Relaxed structures: MoGeO4

Films of MoGeO4 with (010) faces were cut to different thicknesses. Each has the bulk's composition, and bare surfaces. Indices refer to the conventional cell of the ordered crystal (Cmmm). The in-plane lattice was held at the bulk's, and all atoms relaxed.

MoGeO4 (Cmmm), spin-polarized, not the ground state, relaxed in PBE (GPAW):
{"group": "Cmmm", "cell": {"a": 6.557, "b": 6.71, "c": 2.89}, "sites": [["Ge", "2c", 0, 0.5, 0.5], ["Mo", "2a", 0, 0, 0], ["O", "4g", 0.1928, 0.5, 0], ["O", "4j", 0, 0.2131, 0.5]]}

The (010) surface of MoGeO4 (Cmmm), 6.7 Å film, spin-polarized, not the ground state, relaxed in PBE (GPAW):
12
Lattice="2.8898 0 0 0 6.5573 0 0 0 19.2272" pbc="T T F"
O 1.445 3.279 6.442
Mo 0 3.279 7.709
O 0 1.206 7.822
O 0 5.352 7.822
Ge 1.445 0 8.189
O 1.445 3.279 9.209
O 1.445 0 10.018
Ge 1.445 3.279 11.039
O 0 2.073 11.405
O 0 4.484 11.405
Mo 0 0 11.518
O 1.445 0 12.785

The (010) surface of MoGeO4 (Cmmm), 10.1 Å film, spin-polarized, not the ground state, relaxed in PBE (GPAW):
18
Lattice="2.8898 0 0 0 6.5573 0 0 0 22.5846" pbc="T T F"
O 1.445 3.279 6.583
O 0 1.206 7.72
O 0 5.351 7.72
Mo 0 3.279 7.835
Ge 1.445 0 8.035
O 1.445 3.279 9.296
O 1.445 0 9.851
Mo 0 0 11.292
O 0 2.037 11.292
Ge 1.445 3.279 11.292
O 0 4.52 11.292
O 1.445 0 12.733
O 1.445 3.279 13.288
Ge 1.445 0 14.55
Mo 0 3.279 14.749
O 0 1.206 14.865
O 0 5.351 14.865
O 1.445 3.279 16.002

The (010) surface of MoGeO4 (Cmmm), 13.4 Å film, spin-polarized, not the ground state, relaxed in PBE (GPAW):
24
Lattice="2.8898 0 0 0 6.5573 0 0 0 25.9421" pbc="T T F"
O 1.445 3.279 6.535
O 0 1.203 7.743
O 0 5.354 7.743
Mo 0 3.279 7.787
Ge 1.445 0 8.096
O 1.445 3.279 9.24
O 1.445 0 9.908
O 0 2.026 11.224
Ge 1.445 3.279 11.205
O 0 4.531 11.224
Mo 0 0 11.374
O 1.445 0 12.792
O 1.445 3.279 13.15
Mo 0 3.279 14.568
Ge 1.445 0 14.737
O 0 1.253 14.718
O 0 5.305 14.718
O 1.445 3.279 16.034
O 1.445 0 16.702
Ge 1.445 3.279 17.846
Mo 0 0 18.155
O 0 2.076 18.199
O 0 4.482 18.199
O 1.445 0 19.407
